Crystal record: Sc2TiO5 (Cmcm)

The starting structure is a calculated one from the Open Quantum Materials Database.

r2SCAN: meta-GGA DFT (our DFT code), gave the structure
HSE06: hybrid DFT (our DFT code), at the r2SCAN geometry
PBEsol: plane-wave DFT (our DFT code), relaxed for itself

Computing times, on virtual CPUs of a shared AMD EPYC server
Method | k-points | One run
r2SCAN (our DFT code) | 7×7×3 | 69 s on 1 CPU
PBEsol (our DFT code) | 7×7×3 | 28 s on 1 CPU
LAK (VASP) | 7×7×3 | not given
HSE06 (our DFT code) | 4×4×1 | 47 s on 1 CPU
HISS (our DFT code) | 4×4×1 | 48 s on 1 CPU
HSE06+BSE (VASP) | 6×6×2 | not given
One run is the wall time to compute the 16-atom cell from scratch, at fixed geometry with those k-points, plus any analysis of its bands, orbitals and charges, which differs between methods. The time of a method with +BSE in its name includes its semilocal bands and screening, but not the run whose gap it borrows.

For the thermal conductivity, force constants were fitted to randomly displaced supercells, with k-meshes of their own, for the phonons' Boltzmann equation with three-phonon, four-phonon and isotope scattering. The crystal is perfect, ordered and at its 0 K volume, and conduction and scattering by electrons are left out. With r2SCAN or PBEsol, half of about 90 measured crystals came within a fifth and nine in ten within a factor of 2, not counting the softest and most anharmonic, for which no value is given. Heat that tunnels between modes is added, by Wigner's formula. A learned potential lacks long-range dipole forces, and is typically 10 to 25% from DFT.

data_Sc2TiO5
_symmetry_space_group_name_H-M 'Cmcm'
_symmetry_Int_Tables_number 63
_cell_length_a 3.872
_cell_length_b 10.256
_cell_length_c 10.062
_cell_angle_alpha 90
_cell_angle_beta 90
_cell_angle_gamma 90
loop_
_atom_site_label
_atom_site_fract_x
_atom_site_fract_y
_atom_site_fract_z
O1 0 0.7367 0.25
O2 0 0.0488 0.1205
O3 0 0.2993 0.0838
Sc1 0 0.142 0.5649
Ti1 0 0.1779 0.25

At 0 K, r2SCAN finds no imaginary vibration at the zone centre.

Property | r2SCAN | HSE06 | PBEsol
Band gap (eV) | 3.62 | 4.92 | 3.19
Formation energy (eV/atom) | −3.668 | n/a | −3.453
Volume per atom (Å³) | 12.49 | n/a | 12.34
Mean lattice thermal conductivity at 300 K (W/(m K)) | 9.06 | n/a | 8.38

In r2SCAN the gap is indirect; the valence edge is mainly O p; the conduction edge is mainly Ti d. Excitons were added by the Bethe-Salpeter equation (HSE06+BSE, in VASP), on PBEsol bands moved rigidly to the gap of HSE06. In tests, such excitons' binding energies lay up to 35% above those of published calculations. The ions are held still. In a polar crystal their screening weakens the real binding, at times severalfold if it is well under 1 eV. The equation's k-mesh and limited bands can put its refractive index 5% off, or 10% near the absorption edge. HSE06's gap is often 1 to 3 eV too narrow in a wide-gap crystal, and about 1 eV in a thin film, which puts the excitons too low by as much, and an index up to 15% too high. In HSE06+BSE, the lowest direct exciton's binding energy is 0.90 eV, the lowest bright exciton's energy is 4.16 eV and the mean refractive index at 589 nm is 2.18. The binding energy counts from the smallest direct gap, and that exciton is dark or weak.